AgLiH2 (P3m1)

AgLiH2 was derived from AgCuH2 (P3m1; itself made from CuH by substitution) by replacing Cu by Li.

Structure relaxed by PBEsol in the program VASP. Also run on that structure: the hybrid HSE06 (PySCF). Relaxed separately: SCAN (VASP) and PBE (GPAW).

Computing times, on virtual CPUs of a shared server
Method | k-points | One run
PBEsol (VASP) | 11×11×6 | not given
PBE (GPAW) | 11×11×6 | 58 s on 2 CPUs
SCAN (VASP) | 11×11×6 | not given
HSE06 (PySCF) | 6×6×3 | not given
One run is the wall time to compute the 4-atom cell from scratch, at fixed geometry with those k-points, plus any analysis of its bands, orbitals and charges, which differs between methods.

data_AgLiH2
_symmetry_space_group_name_H-M 'P3m1'
_symmetry_Int_Tables_number 156
_cell_length_a 3.099
_cell_length_b 3.099
_cell_length_c 4.857
_cell_angle_alpha 90
_cell_angle_beta 90
_cell_angle_gamma 120
loop_
_atom_site_label
_atom_site_fract_x
_atom_site_fract_y
_atom_site_fract_z
H1 0 0 0.1129
H2 0.3333 0.6667 0.624
Li1 0.3333 0.6667 0.0198
Ag1 0 0 0.4932

Li has 4 H at 1.85 to 1.92 Å; Ag has 4 H at 1.85 to 1.90 Å.

Property | PBEsol | HSE06 | SCAN | PBE
Band gap (eV) | 1.75 | 2.47 | 2.11 | 1.89
Formation energy (eV/atom) | −0.157 | n/a | −0.168 | −0.116
Volume per atom (Å³) | 10.10 | n/a | 10.34 | 10.71
Bulk modulus (GPa) | 51 | n/a | n/a | n/a
Harmonic-mean electron mass (m_e) | n/a | n/a | 0.366 | 0.368
Harmonic-mean hole mass (m_e) | n/a | n/a | 0.41 | 0.42

In PBEsol the gap is direct; the valence edge is mainly Ag d and H s; the conduction edge is mainly Ag p and Ag d. Local-orbital PBE+D3(BJ) in the program CP2K disagrees on the harmonic-mean electron mass, giving 0.250 m_e. The machine-learned potential SevenNet-0 has no result, as it relaxes the crystal to another structure.

At 0 K, PBEsol finds no imaginary vibration at the zone centre.